SrYAgSeTe2 (Cmcm)

SrYAgSeTe2 was derived from SrYAuSeTe2 (Cmcm) by replacing Au by Ag.

Method
Our DFT code relaxed the cell in HSE06, with our DFT code's soft PAW datasets, plane waves to 420 eV, Gaussian smearing of 0.02 eV, and energies, forces and stresses corrected to twice the k-points along each axis by r2SCAN's change. A copy was also relaxed with r2SCAN (our DFT code) and the machine-learned potential SevenNet-0.

Computing times, on virtual CPUs of a shared AMD EPYC server
Method | k-points | One run
HSE06 (our DFT code) | 5×5×2 | 1.8 min on 4 CPUs
r2SCAN (our DFT code) | 7×7×3 | 2.3 min on 1 CPU
r2SCAN+D3(BJ)-ATM (our DFT code) | 7×7×3 | 70 s on 1 CPU
r2SCANh (VASP) | 4×4×2 | not given
SevenNet-0 | n/a | under 1 s on 1 CPU
One run is the wall time to compute the 12-atom cell from scratch, at fixed geometry with those k-points, plus any analysis of its bands, orbitals and charges, which differs between methods. Semilocal runs correct the energies, forces and stresses of HSE06 (our DFT code) for a coarse k-mesh, and a single run's time leaves them out.

Spin-orbit coupling is left out of the properties listed below, though the crystal holds Te.

Structure
The crystal is orthorhombic (Cmcm). Its primitive cell in fractional coordinates:
a, b, c = 7.598, 7.598, 10.869 Å; α, β, γ = 90°, 90°, 146.39°
Se 0.0809 0.9191 0.25
Se 0.9191 0.0809 0.75
Sr 0.738 0.262 0.25
Sr 0.262 0.738 0.75
Y 0 0 0
Y 0 0 0.5
Te 0.6453 0.3547 0.5539
Te 0.3547 0.6453 0.4461
Te 0.3547 0.6453 0.0539
Te 0.6453 0.3547 0.9461
Ag 0.4765 0.5235 0.25
Ag 0.5235 0.4765 0.75

Properties
Property | Method and value
Band gap (eV) | HSE06 gives 1.63, r2SCAN gives 1.29
Formation energy (eV/atom) | HSE06 gives −1.519, r2SCAN gives −1.539, SevenNet-0 gives −1.344
Volume per atom (Å³) | HSE06 gives 28.95, r2SCAN gives 29.10, SevenNet-0 gives 29.24
Bulk modulus (GPa) | SevenNet-0 gives 41

In HSE06 the gap is indirect. Local-orbital PBEsol in the program CP2K disagrees on the band gap, giving 0.70 eV. PBEsol in our DFT code disagrees on the band gap, giving 0.74 eV.

Stability
At 0 K, HSE06 finds no imaginary vibration at the zone centre.